Relaxed structures: Ba2Mg4Sn3Ge

One point defect at a time was put into Ba2Mg4Sn3Ge: Sn vacancy (4-fold site); Sn vacancy (5-fold site); Sn interstitial. The perfect cell has 30 atoms. Its lattice was held, and the atoms relaxed.

Ba2Mg4Sn3Ge (P-4m2), relaxed in r2SCAN:
{"group": "P-4m2", "cell": {"a": 4.85, "c": 12.044}, "sites": [["Ba", "2g", 0, 0.5, 0.7399], ["Ge", "1d", 0, 0, 0.5], ["Mg", "1a", 0, 0, 0], ["Mg", "1b", 0.5, 0.5, 0], ["Mg", "2g", 0, 0.5, 0.3749], ["Sn", "1c", 0.5, 0.5, 0.5], ["Sn", "2g", 0, 0.5, 0.139]]}

Ba2Mg4Sn3Ge (P-4m2), relaxed in PBEsol:
{"group": "P-4m2", "cell": {"a": 4.788, "c": 12.0}, "sites": [["Ba", "2g", 0, 0.5, 0.7401], ["Ge", "1d", 0, 0, 0.5], ["Mg", "1a", 0, 0, 0], ["Mg", "1b", 0.5, 0.5, 0], ["Mg", "2g", 0, 0.5, 0.3737], ["Sn", "1c", 0.5, 0.5, 0.5], ["Sn", "2g", 0, 0.5, 0.14]]}

A neutral Sn vacancy (4-fold site) in Ba2Mg4Sn3Ge (P-4m2), 30-atom cell, relaxed in r2SCAN:
{"group": "C222", "cell": {"a": 6.859, "b": 20.576, "c": 12.044}, "sites": [["Ba", "4k", 0.25, 0.25, 0.7377], ["Ba", "8l", 0.2369, 0.0858, 0.2583], ["Ge", "2d", 0, 0, 0.5], ["Ge", "4h", 0, 0.3319, 0.5], ["Mg", "2a", 0, 0, 0], ["Mg", "2b", 0, 0.5, 0], ["Mg", "4g", 0, 0.166, 0], ["Mg", "4g", 0, 0.3349, 0], ["Mg", "4k", 0.25, 0.25, 0.375], ["Mg", "8l", 0.234, 0.4212, 0.6096], ["Sn", "4h", 0, 0.1662, 0.5], ["Sn", "4k", 0.25, 0.25, 0.1372], ["Sn", "8l", 0.2451, 0.4181, 0.8546]]}

A neutral Sn vacancy (4-fold site) in Ba2Mg4Sn3Ge (P-4m2), 30-atom cell, relaxed in PBEsol:
{"group": "C222", "cell": {"a": 6.771, "b": 20.313, "c": 12.0}, "sites": [["Ba", "4k", 0.25, 0.25, 0.7353], ["Ba", "8l", 0.2329, 0.0863, 0.2566], ["Ge", "2d", 0, 0, 0.5], ["Ge", "4h", 0, 0.3311, 0.5], ["Mg", "2a", 0, 0, 0], ["Mg", "2b", 0, 0.5, 0], ["Mg", "4g", 0, 0.1656, 0], ["Mg", "4g", 0, 0.3354, 0], ["Mg", "4k", 0.25, 0.25, 0.3759], ["Mg", "8l", 0.217, 0.4265, 0.6064], ["Sn", "4h", 0, 0.1619, 0.5], ["Sn", "4k", 0.25, 0.25, 0.1385], ["Sn", "8l", 0.2437, 0.4182, 0.8517]]}

A neutral Sn vacancy (5-fold site) in Ba2Mg4Sn3Ge (P-4m2), 30-atom cell, relaxed in r2SCAN:
29
Lattice="4.8498 4.8498 0 -4.8498 9.6995 0 0 0 12.044" pbc="T T T"
Mg -0.022 4.93 0.031
Mg 2.347 7.296 0.03
Mg -2.347 12.103 0.03
Mg 0.022 14.469 0.031
Sn 2.425 4.85 1.624
Sn -2.412 4.839 1.661
Sn -2.438 9.711 1.661
Ba 0 2.425 3.102
Ba -0.015 7.306 3.204
Ba 0.015 12.093 3.204
Mg -2.392 4.813 4.569
Mg 2.425 4.85 4.561
Mg -2.458 9.737 4.569
Sn -2.425 7.275 5.991
Ge 0 9.7 5.992
Ge -0.026 0.21 6.076
Sn 2.192 2.447 6.075
Ge 0.026 4.64 6.076
Sn 2.658 7.252 6.075
Mg 0.084 7.187 7.353
Mg -0.084 12.212 7.353
Mg 0 2.425 7.922
Ba 2.425 4.85 8.844
Ba -2.324 9.611 8.801
Ba 2.324 9.788 8.801
Sn 0.045 7.229 10.284
Sn -0.045 12.17 10.284
Mg -2.425 7.275 12.026
Mg 0 9.7 12.026

A neutral Sn vacancy (5-fold site) in Ba2Mg4Sn3Ge (P-4m2), 30-atom cell, relaxed in PBEsol:
29
Lattice="4.7878 4.7878 0 -4.7878 9.5757 0 0 0 11.9997" pbc="T T T"
Sn 2.394 4.788 1.642
Sn -2.378 4.774 1.66
Sn -2.41 9.589 1.66
Ba 0 2.394 3.085
Ba -0.014 7.209 3.169
Ba 0.014 11.943 3.169
Mg -2.363 4.743 4.526
Mg -2.425 9.621 4.526
Mg 2.394 4.788 4.555
Sn -2.394 7.182 5.961
Ge 0 9.576 5.965
Ge -0.009 0.224 6.079
Sn 2.112 2.403 6.084
Ge 0.009 4.564 6.079
Sn 2.675 7.173 6.084
Mg 0.1 7.092 7.325
Mg -0.1 12.059 7.325
Mg 0 2.394 8.069
Ba 2.394 4.788 8.793
Ba -2.288 9.476 8.765
Ba 2.288 9.675 8.765
Sn 0.05 7.132 10.227
Sn -0.05 12.019 10.227
Mg -0.011 4.82 11.997
Mg -2.394 7.182 11.974
Mg 2.363 7.194 11.996
Mg 0 9.576 11.974
Mg -2.363 11.957 11.996
Mg 0.011 14.331 11.997

A neutral Sn interstitial in Ba2Mg4Sn3Ge (P-4m2), 30-atom cell, relaxed in r2SCAN:
31
Lattice="4.8498 4.8498 0 -4.8498 9.6995 0 0 0 12.044" pbc="T T T"
Mg 4.774 4.886 0.047
Mg -2.368 7.187 0.048
Mg 0 9.574 0.047
Mg 2.341 2.447 0.059
Mg -0.021 4.796 0.164
Mg 2.374 7.189 0.152
Sn -2.421 9.702 1.582
Sn 2.37 4.842 1.831
Sn 2.387 9.65 1.758
Ba 0.028 12.257 2.553
Ba -0.053 2.456 3.182
Ba -0.004 7.257 3.227
Mg -2.445 9.748 4.36
Mg 2.332 9.815 4.597
Mg 2.558 4.79 4.73
Ge -0.143 10.969 5.199
Ge -0.191 4.425 6.03
Sn 2.388 7.322 6.143
Sn -2.493 7.479 6.118
Ge -4.55 9.707 6.124
Sn 2.252 2.343 6.197
Sn 0.041 9.057 6.821
Mg -0.137 6.498 7.703
Mg -0.038 12.128 7.7
Mg -0.128 2.272 7.751
Ba 2.434 4.703 9.103
Ba -2.482 9.598 9.205
Ba 2.343 9.512 9.29
Sn -0.061 2.395 10.515
Sn -0.005 7.11 10.471
Sn -0.029 12.064 10.521

A neutral Sn interstitial in Ba2Mg4Sn3Ge (P-4m2), 30-atom cell, relaxed in PBEsol:
31
Lattice="4.7878 4.7878 0 -4.7878 9.5757 0 0 0 11.9997" pbc="T T T"
Mg -2.296 7.076 0.03
Mg 0.027 9.412 0.03
Mg 2.295 2.393 0.061
Mg 4.726 4.83 0.052
Mg -0.017 4.732 0.161
Mg 2.35 7.088 0.153
Sn -2.362 9.552 1.62
Sn 2.35 4.746 1.839
Sn 2.374 9.496 1.773
Ba 0.06 12.035 2.387
Ba -0.041 2.379 3.177
Ba 0.003 7.105 3.204
Mg -2.391 9.578 4.425
Mg 2.235 9.716 4.575
Mg 2.584 4.624 4.697
Ge -0.247 11.198 5.163
Ge -0.125 4.4 5.966
Sn 2.352 7.198 6.028
Sn -2.395 7.303 6.203
Ge -4.555 9.541 6.15
Sn 2.107 2.291 6.32
Sn 0.005 9.075 6.642
Mg -0.003 6.482 7.66
Mg -0.054 11.988 7.746
Mg -0.247 2.253 7.763
Ba 2.388 4.619 9.112
Ba 2.313 9.434 9.172
Ba -2.451 9.471 9.168
Sn 0.024 7.028 10.395
Sn -0.075 2.374 10.477
Sn -0.02 11.901 10.514
